Relaxed structures: TiO2

In TiO2, one Ti atom in 8 was replaced by Y, Ce or Lu. All runs used one cell of 24 atoms, in which the atoms and the lattice relaxed.

TiO2 (P42/mnm), relaxed in PBEsol (our DFT code):
{"group": "P4_2/mnm", "cell": {"a": 4.591, "c": 2.939}, "sites": [["O", "4g", 0.1956, 0.1956, 0.5], ["Ti", "2a", 0, 0, 0]]}

TiO2 (P42/mnm), relaxed in vdW-DF3-opt1 (Quantum ESPRESSO):
{"group": "P4_2/mnm", "cell": {"a": 4.599, "c": 2.949}, "sites": [["O", "4g", 0.1958, 0.1958, 0.5], ["Ti", "2a", 0, 0, 0]]}

Y substituting for Ti in TiO2 (P42/mnm), 1 in 8, relaxed in PBEsol (our DFT code):
24
Lattice="-4.6015 4.6013 -0.0001 -4.7393 -4.7391 -0.0121 4.6782 0.0766 6.0341" pbc="T T T"
Y -4.833 -4.622 -0.011
O -6.079 -1.552 0.017
Ti -4.736 -0.211 0.001
O -3.134 1.391 -0.002
Ti -2.394 -2.462 1.44
O -5.547 0.831 1.437
O -3.745 -0.965 1.457
Ti -2.303 2.369 1.531
O -3.666 3.67 1.706
O -0.968 0.976 1.813
Ti -4.531 0.046 2.94
O -3.298 -3.284 2.965
O -1.447 -1.434 3.003
O -3.224 1.39 3.028
O -1.376 3.237 3.038
Ti -0.132 -0.138 3.088
O -1.023 -3.685 4.21
O -3.728 -0.989 4.318
Ti -2.523 -2.466 4.445
Ti -2.172 2.374 4.524
O 0.917 -0.902 4.567
O -0.879 0.896 4.587
O -3.126 1.456 6.023
O -1.42 3.158 6.024

Y substituting for Ti in TiO2 (P42/mnm), 1 in 8, relaxed in vdW-DF3-opt1 (Quantum ESPRESSO):
24
Lattice="-4.6157 4.6137 -0.0001 -4.7318 -4.7298 -0.0095 4.6799 0.064 6.0509" pbc="T T T"
Y -4.816 -4.622 -0.009
O -6.088 -1.534 0.011
Ti -4.724 -0.177 0
O -3.16 1.39 -0.002
O -5.556 0.845 1.445
Ti -2.386 -2.447 1.455
O -3.748 -0.96 1.462
Ti -2.305 2.373 1.537
O -3.674 3.677 1.711
O -0.971 0.979 1.809
O -3.299 -3.286 2.978
O -1.444 -1.431 3.008
Ti -4.556 0.039 2.951
O -3.232 1.394 3.04
O -1.378 3.247 3.044
Ti -0.117 -0.124 3.095
O -1.02 -3.687 4.233
O -3.728 -0.987 4.331
Ti -2.51 -2.456 4.468
Ti -2.193 2.369 4.54
O 0.919 -0.907 4.579
O -0.883 0.901 4.597
O -3.131 1.458 6.04
O -1.431 3.162 6.043

Ce substituting for Ti in TiO2 (P42/mnm), 1 in 8, relaxed in PBEsol (our DFT code):
24
Lattice="-4.5878 4.5881 -0.0001 -4.8151 -4.8154 -0.0037 4.7039 0.1159 6.0533" pbc="T T T"
O -1.557 -1.54 0.031
Ti -4.848 -0.246 0.001
Ce -0.025 0.016 0.015
O -3.147 1.447 0.026
O -3.841 -1.021 1.459
O -5.625 0.764 1.457
Ti -2.323 -2.309 1.561
Ti -2.449 2.161 1.597
O -0.918 0.966 1.788
O -3.646 3.692 1.778
Ti -4.91 -0.307 2.923
O -3.336 -3.317 3.029
O -1.518 -1.498 2.996
O -3.214 1.394 3.081
O -1.378 3.231 3.056
Ti 0.194 0.208 3.152
O -1.062 -3.76 4.29
O -3.784 -1.041 4.3
Ti -2.361 -2.338 4.524
O 0.909 -0.861 4.611
O -0.878 0.925 4.612
Ti -2.37 2.232 4.568
O 1.419 -3.152 6.035
O -1.473 -1.463 6.008

Ce substituting for Ti in TiO2 (P42/mnm), 1 in 8, relaxed in r2SCAN (our DFT code):
24
Lattice="-4.5972 4.5971 0 -4.8367 -4.8366 -0.0011 4.7177 0.1205 6.0809" pbc="T T T"
O -1.567 -1.549 0.038
Ti -4.876 -0.261 0
Ce -0.012 0 0.016
O -3.151 1.468 0.035
O -3.864 -1.031 1.467
O -5.648 0.753 1.468
Ti -2.336 -2.318 1.569
Ti -2.454 2.164 1.615
O -0.914 0.968 1.79
O -3.646 3.701 1.792
Ti -4.933 -0.314 2.939
O -3.353 -3.335 3.048
O -1.53 -1.512 3.005
O -3.218 1.397 3.096
O -1.374 3.241 3.074
Ti 0.192 0.215 3.165
O -1.071 -3.779 4.319
O -3.796 -1.054 4.317
Ti -2.375 -2.355 4.542
O 0.909 -0.859 4.631
O -0.877 0.928 4.63
Ti -2.38 2.238 4.596
O -1.482 -1.46 6.025
O 1.419 -3.16 6.055

Lu substituting for Ti in TiO2 (P42/mnm), 1 in 8, relaxed in PBEsol (our DFT code):
24
Lattice="-4.6052 4.6052 0 -4.7036 -4.7036 0.0065 4.6502 0.045 5.9949" pbc="T T T"
O -3.207 -3.199 0.006
Ti -2.28 -2.271 1.488
O -3.759 -0.946 1.455
O -5.56 0.855 1.456
Ti -2.423 2.191 1.538
O -0.952 0.953 1.702
O -3.661 3.662 1.702
Ti -4.784 -0.171 2.943
O -3.276 -3.268 2.983
O -1.438 -1.43 2.981
Ti 0.097 0.106 3.046
O -3.233 1.381 3.027
O -1.393 3.221 3.003
O -1.006 -3.705 4.291
O -3.714 -0.998 4.291
Ti -2.318 -2.31 4.478
O 0.897 -0.896 4.537
O -0.905 0.906 4.537
Ti -2.369 2.246 4.538
Lu -0.05 -4.648 5.997
O -1.446 -1.437 5.985
O 3.154 -1.442 5.993
Ti -0.078 -0.068 5.99
O 1.448 1.457 5.989

Lu substituting for Ti in TiO2 (P42/mnm), 1 in 8, relaxed in r2SCAN (our DFT code):
24
Lattice="-4.6121 4.6124 -0.0002 -4.7142 -4.7145 0.008 4.6581 0.0459 6.0232" pbc="T T T"
O -1.499 -1.491 0.004
Ti -2.287 -2.275 1.496
O -3.769 -0.95 1.464
O -5.57 0.85 1.464
Ti -2.426 2.195 1.552
O -0.949 0.954 1.707
O -3.665 3.67 1.708
O -3.285 -3.277 3
O -1.443 -1.436 2.993
Ti -4.792 -0.171 2.96
O -3.234 1.386 3.041
O -1.39 3.23 3.02
Ti 0.088 0.1 3.059
O -1.009 -3.715 4.315
O -3.722 -1.002 4.315
Ti -2.335 -2.327 4.496
O 0.899 -0.896 4.558
O -0.903 0.905 4.557
Ti -2.372 2.254 4.565
Lu -0.051 -4.658 6.026
O 1.445 -3.158 6.024
O -1.447 -1.44 6.008
Ti -0.09 -0.078 6.018
O 1.458 1.467 6.022
